Relaxed structures: Mo2FeB2

In Mo2FeB2, one B atom in 12 was replaced by C, Al or Ga. All runs used one cell of 30 atoms, in which the atoms and the lattice relaxed.

C substituting for B in Mo2FeB2 (P4/mbm), 1 in 12, spin-polarized, relaxed in r2SCAN:
{"group": "Amm2", "cell": {"a": 9.411, "b": 8.16, "c": 8.131}, "sites": [["B", "2a", 0, 0, 0.1092], ["B", "4c", 0.3338, 0, 0.112], ["B", "4c", 0.3342, 0, 0.8879], ["B", "4d", 0, 0.1121, 0.4997], ["B", "8f", 0.3324, 0.1116, 0.5008], ["C", "2a", 0, 0, 0.894], ["Fe", "4d", 0, 0.2484, 0.2491], ["Fe", "8f", 0.3328, 0.2499, 0.2494], ["Mo", "2b", 0.5, 0, 0.3219], ["Mo", "2b", 0.5, 0, 0.6779], ["Mo", "4c", 0.1643, 0, 0.6807], ["Mo", "4c", 0.1665, 0, 0.3219], ["Mo", "4e", 0.5, 0.1786, 0.9996], ["Mo", "8f", 0.1663, 0.177, 0.9986]]}

C substituting for B in Mo2FeB2 (P4/mbm), 1 in 12, spin-polarized, relaxed in PBEsol:
{"group": "Amm2", "cell": {"a": 9.407, "b": 8.059, "c": 8.03}, "sites": [["B", "2a", 0, 0, 0.1127], ["B", "4c", 0.3336, 0, 0.114], ["B", "4c", 0.334, 0, 0.8856], ["B", "4d", 0, 0.1142, 0.4992], ["B", "8f", 0.3324, 0.114, 0.5012], ["C", "2a", 0, 0, 0.8919], ["Fe", "4d", 0, 0.2478, 0.2488], ["Fe", "8f", 0.3327, 0.2499, 0.2493], ["Mo", "2b", 0.5, 0, 0.3225], ["Mo", "2b", 0.5, 0, 0.6776], ["Mo", "4c", 0.1635, 0, 0.6804], ["Mo", "4c", 0.1669, 0, 0.3227], ["Mo", "4e", 0.5, 0.178, 0.9997], ["Mo", "8f", 0.1658, 0.1764, 0.9982]]}

Al substituting for B in Mo2FeB2 (P4/mbm), 1 in 12, spin-polarized, relaxed in r2SCAN:
{"group": "Amm2", "cell": {"a": 9.515, "b": 8.222, "c": 8.269}, "sites": [["Al", "2a", 0, 0, 0.8769], ["B", "2a", 0, 0, 0.1288], ["B", "4c", 0.3332, 0, 0.8885], ["B", "4c", 0.3339, 0, 0.1119], ["B", "4d", 0, 0.1115, 0.5013], ["B", "8f", 0.338, 0.1123, 0.4973], ["Fe", "4d", 0, 0.2418, 0.2468], ["Fe", "8f", 0.337, 0.2497, 0.7515], ["Mo", "2b", 0.5, 0, 0.3207], ["Mo", "2b", 0.5, 0, 0.679], ["Mo", "4c", 0.1697, 0, 0.3225], ["Mo", "4c", 0.1787, 0, 0.6673], ["Mo", "4e", 0.5, 0.177, 0.0007], ["Mo", "8f", 0.1745, 0.1846, 0.0054]]}

Al substituting for B in Mo2FeB2 (P4/mbm), 1 in 12, spin-polarized, relaxed in PBEsol:
{"group": "Amm2", "cell": {"a": 9.53, "b": 8.111, "c": 8.167}, "sites": [["Al", "2a", 0, 0, 0.8728], ["B", "2a", 0, 0, 0.1288], ["B", "4c", 0.3339, 0, 0.8868], ["B", "4c", 0.3342, 0, 0.1142], ["B", "4d", 0, 0.1144, 0.5021], ["B", "8f", 0.3385, 0.1139, 0.4964], ["Fe", "4d", 0, 0.2401, 0.2458], ["Fe", "8f", 0.3371, 0.2499, 0.7518], ["Mo", "2b", 0.5, 0, 0.3212], ["Mo", "2b", 0.5, 0, 0.6788], ["Mo", "4c", 0.1695, 0, 0.3234], ["Mo", "4c", 0.1807, 0, 0.667], ["Mo", "4e", 0.5, 0.1769, 0.0016], ["Mo", "8f", 0.1749, 0.1831, 0.0059]]}

Ga substituting for B in Mo2FeB2 (P4/mbm), 1 in 12, spin-polarized, relaxed in r2SCAN:
{"group": "Amm2", "cell": {"a": 9.533, "b": 8.216, "c": 8.269}, "sites": [["B", "2a", 0, 0, 0.1301], ["B", "4c", 0.3337, 0, 0.8883], ["B", "4c", 0.3344, 0, 0.1118], ["B", "4d", 0, 0.1114, 0.5009], ["B", "8f", 0.3381, 0.1121, 0.4972], ["Fe", "4d", 0, 0.2415, 0.2462], ["Fe", "8f", 0.3372, 0.2496, 0.7515], ["Ga", "2a", 0, 0, 0.8783], ["Mo", "2b", 0.5, 0, 0.3206], ["Mo", "2b", 0.5, 0, 0.6787], ["Mo", "4c", 0.1701, 0, 0.3224], ["Mo", "4c", 0.1788, 0, 0.667], ["Mo", "4e", 0.5, 0.1771, 0.0007], ["Mo", "8f", 0.176, 0.1853, 0.0057]]}

Ga substituting for B in Mo2FeB2 (P4/mbm), 1 in 12, spin-polarized, relaxed in PBEsol:
{"group": "Amm2", "cell": {"a": 9.549, "b": 8.107, "c": 8.166}, "sites": [["B", "2a", 0, 0, 0.131], ["B", "4c", 0.3343, 0, 0.8865], ["B", "4c", 0.3347, 0, 0.114], ["B", "4d", 0, 0.1145, 0.5016], ["B", "8f", 0.3388, 0.1136, 0.4965], ["Fe", "4d", 0, 0.2392, 0.2453], ["Fe", "8f", 0.3372, 0.2498, 0.7517], ["Ga", "2a", 0, 0, 0.8753], ["Mo", "2b", 0.5, 0, 0.3209], ["Mo", "2b", 0.5, 0, 0.6786], ["Mo", "4c", 0.1701, 0, 0.3233], ["Mo", "4c", 0.1802, 0, 0.6667], ["Mo", "4e", 0.5, 0.177, 0.0016], ["Mo", "8f", 0.1766, 0.1837, 0.0058]]}
